Relaxed structures: ScIn2AlO6

In ScIn2AlO6, every Sc atom was replaced by Ga, Y or Lu. Each began in the structure of ScIn2AlO6, and the atoms and the lattice relaxed within its symmetry.

YIn2AlO6 (R3), held on the lattice of ScIn2AlO6, relaxed in PBEsol:
{"group": "R3", "cell": {"a": 5.274, "c": 14.055}, "sites": [["Al", "3a", 0, 0, 0.3495], ["In", "3a", 0, 0, 0.1361], ["In", "3a", 0, 0, 0.8534], ["O", "9b", 0.0052, 0.3794, 0.084], ["O", "9b", 0.0764, 0.7025, 0.9253], ["Y", "3a", 0, 0, 0.6332]]}
